Relaxed structures: SnSi3C2Ge2

In SnSi3C2Ge2, every Sn atom was replaced by Nb or Pb. Each began in the structure of SnSi3C2Ge2, and the atoms and the lattice relaxed within its symmetry.

SnSi3C2Ge2 (P3m1), unstable to distortion according to a learned potential, relaxed in PBE (VASP):
{"group": "P3m1", "cell": {"a": 3.179, "c": 14.751}, "sites": [["C", "1b", "1/3", "2/3", 0.8906], ["C", "1c", "2/3", "1/3", 0.7196], ["Ge", "1b", "1/3", "2/3", 0.4835], ["Ge", "1c", "2/3", "1/3", 0.1006], ["Si", "1b", "1/3", "2/3", 0.7614], ["Si", "1c", "2/3", "1/3", 0.5909], ["Si", "1c", "2/3", "1/3", 0.933], ["Sn", "1b", "1/3", "2/3", 0.2704]]}

NbSi3C2Ge2 (P3m1), unstable to distortion according to a learned potential, relaxed in PBE (VASP):
{"group": "P3m1", "cell": {"a": 3.107, "c": 13.861}, "sites": [["C", "1b", "1/3", "2/3", 0.9002], ["C", "1c", "2/3", "1/3", 0.7178], ["Ge", "1b", "1/3", "2/3", 0.4549], ["Ge", "1c", "2/3", "1/3", 0.1206], ["Nb", "1b", "1/3", "2/3", 0.267], ["Si", "1b", "1/3", "2/3", 0.7628], ["Si", "1c", "2/3", "1/3", 0.5806], ["Si", "1c", "2/3", "1/3", 0.9461]]}

PbSi3C2Ge2 (P3m1), unstable to distortion according to a learned potential, relaxed in PBE (VASP):
{"group": "P3m1", "cell": {"a": 3.208, "c": 14.897}, "sites": [["C", "1b", "1/3", "2/3", 0.8887], ["C", "1c", "2/3", "1/3", 0.7196], ["Ge", "1b", "1/3", "2/3", 0.4886], ["Ge", "1c", "2/3", "1/3", 0.0963], ["Pb", "1b", "1/3", "2/3", 0.273], ["Si", "1b", "1/3", "2/3", 0.7609], ["Si", "1c", "2/3", "1/3", 0.5923], ["Si", "1c", "2/3", "1/3", 0.9306]]}

PbSi3C2Ge2 (P3m1), held on the lattice of SnSi3C2Ge2, relaxed in PBE (VASP):
{"group": "P3m1", "cell": {"a": 3.18, "c": 14.741}, "sites": [["C", "1b", "1/3", "2/3", 0.8894], ["C", "1c", "2/3", "1/3", 0.7191], ["Ge", "1b", "1/3", "2/3", 0.4858], ["Ge", "1c", "2/3", "1/3", 0.0977], ["Pb", "1b", "1/3", "2/3", 0.2745], ["Si", "1b", "1/3", "2/3", 0.7607], ["Si", "1c", "2/3", "1/3", 0.591], ["Si", "1c", "2/3", "1/3", 0.9317]]}
